Relaxed structures: Mn2Fe3PdNi4

A uniaxial stress strained Mn2Fe3PdNi4 along [110]. Positive strain is tensile. The atoms and the rest of the lattice relaxed, so that the only stress is the imposed one.

Mn2Fe3PdNi4 (P4mm), +0.5% uniaxial strain along [110], spin-polarized, relaxed in PBE (VASP):
{"group": "Cmm2", "cell": {"a": 3.741, "b": 3.764, "c": 17.452}, "sites": [["Fe", "2a", 0, 0, 0.4117], ["Fe", "2a", 0, 0, 0.8006], ["Fe", "2a", 0, 0, 0.9936], ["Mn", "2a", 0, 0, 0.188], ["Mn", "2a", 0, 0, 0.606], ["Ni", "2b", 0, 0.5, 0.0893], ["Ni", "2b", 0, 0.5, 0.5073], ["Ni", "2b", 0, 0.5, 0.7049], ["Ni", "2b", 0, 0.5, 0.8969], ["Pd", "2b", 0, 0.5, 0.3018]]}

Mn2Fe3PdNi4 (P4mm), +1% uniaxial strain along [110], spin-polarized, relaxed in PBE (VASP):
{"group": "Cmm2", "cell": {"a": 3.736, "b": 3.783, "c": 17.415}, "sites": [["Fe", "2a", 0, 0, 0.4117], ["Fe", "2a", 0, 0, 0.8006], ["Fe", "2a", 0, 0, 0.9935], ["Mn", "2a", 0, 0, 0.1879], ["Mn", "2a", 0, 0, 0.606], ["Ni", "2b", 0, 0.5, 0.0893], ["Ni", "2b", 0, 0.5, 0.5073], ["Ni", "2b", 0, 0.5, 0.7049], ["Ni", "2b", 0, 0.5, 0.8968], ["Pd", "2b", 0, 0.5, 0.3018]]}

Mn2Fe3PdNi4 (P4mm), +1.5% uniaxial strain along [110], spin-polarized, relaxed in PBE (VASP):
{"group": "Cmm2", "cell": {"a": 3.732, "b": 3.802, "c": 17.376}, "sites": [["Fe", "2a", 0, 0, 0.4118], ["Fe", "2a", 0, 0, 0.8005], ["Fe", "2a", 0, 0, 0.9935], ["Mn", "2a", 0, 0, 0.1879], ["Mn", "2a", 0, 0, 0.606], ["Ni", "2b", 0, 0.5, 0.0892], ["Ni", "2b", 0, 0.5, 0.5074], ["Ni", "2b", 0, 0.5, 0.7049], ["Ni", "2b", 0, 0.5, 0.8968], ["Pd", "2b", 0, 0.5, 0.3019]]}

Mn2Fe3PdNi4 (P4mm), +1.5% uniaxial strain along [110], other dimensions held, spin-polarized, relaxed in PBE (VASP):
{"group": "Cmm2", "cell": {"a": 3.745, "b": 3.802, "c": 17.491}, "sites": [["Fe", "2a", 0, 0, 0.4117], ["Fe", "2a", 0, 0, 0.8006], ["Fe", "2a", 0, 0, 0.9935], ["Mn", "2a", 0, 0, 0.1879], ["Mn", "2a", 0, 0, 0.606], ["Ni", "2b", 0, 0.5, 0.0892], ["Ni", "2b", 0, 0.5, 0.5073], ["Ni", "2b", 0, 0.5, 0.705], ["Ni", "2b", 0, 0.5, 0.8969], ["Pd", "2b", 0, 0.5, 0.3019]]}
